Er2Fe3CoSi4 (P-4m2)

The starting structure is that of Nd2Fe3CoSi4 (P-4m2), with Nd replaced by Er.

VASP relaxed the atoms and the lattice in PBE, with PBE PAW potentials (Si, Fe_pv, Co, Er_3), a 520 eV cutoff, Gaussian smearing of 0.1 eV and 7×7×3 k-points along the computed cell's own vectors. The spins are collinear and spin–orbit coupling is left out, so no moment has an orbital part. An atom's moment is the part within a sphere round it, so the atoms' moments needn't add up to the cell's. In a test, a search of spin orders like the one below ended with antiparallel spins for three in four known antiferromagnets, and with parallel ones for seven in eight ferromagnets.

Computing times, on virtual CPUs of a shared server
Method | k-points | Work | Runs | Total CPU time
PBE (VASP) | 7×7×3 | 1 cell of 10 atoms, relaxed | 6 | 6.8 h
A total includes any relaxation, mostly from another method's geometry, and further runs for band edges, spin states, other properties or references, whose cells and meshes can differ.

The 4f electrons of Er are frozen in the core, as in Er³⁺, so no computed moment includes theirs. By Hund's rules the free ion has 9 μB, from spin and orbit together, and a crystal's field can lower that. The PBE formation energy is against the pure elements, each relaxed by the same method, and has no fitted corrections. In a test on known compounds, such values lay typically 0.05 eV per atom from measured enthalpies, and over 0.18 in one case of ten. It doesn't show whether the crystal is stable against other compounds.

Net spin moment of the 10-atom cell, without the 4f electrons of Er: PBE gives 0.64 μB
Formation energy: PBE gives −0.728 eV/atom
Volume: PBE gives 14.63 Å³ per atom

In PBE the state given has parallel spins, and no gap or one of under 0.1 eV. Its spins started with sizes of 3 μB on Fe and 2.5 μB on Co. The crystal was first relaxed from a start with parallel spins, and two other patterns of signs were then tried at that geometry. The first state is the one given. The nearest other had antiparallel spins that cancel, and lay within 1 meV per atom of Fe of it, above or below. So small a difference leaves the true order open. The relaxation kept the symmetry of the atoms and their starting spins. Any distortions of under 0.02 Å were then averaged out.

The crystal is tetragonal, P-4m2 (No. 115), with a = 3.915 Å, c = 9.548 Å. These and the sites are of the conventional cell, and the computed one has 10 atoms.

Element | Site | Position | Spin moment in PBE, without the 4f electrons of Er (μB)
Si | 2g | 1/2, 0, 0.1189 | 0.00
Si | 2g | 1/2, 0, 0.3810 | −0.02
Fe | 1d | 0, 0, 1/2 | 0.35
Fe | 1a | 0, 0, 0 | −0.03
Fe | 1c | 1/2, 1/2, 1/2 | 0.36
Co | 1b | 1/2, 1/2, 0 | 0.00
Er | 2g | 0, 1/2, 0.2503 | 0.00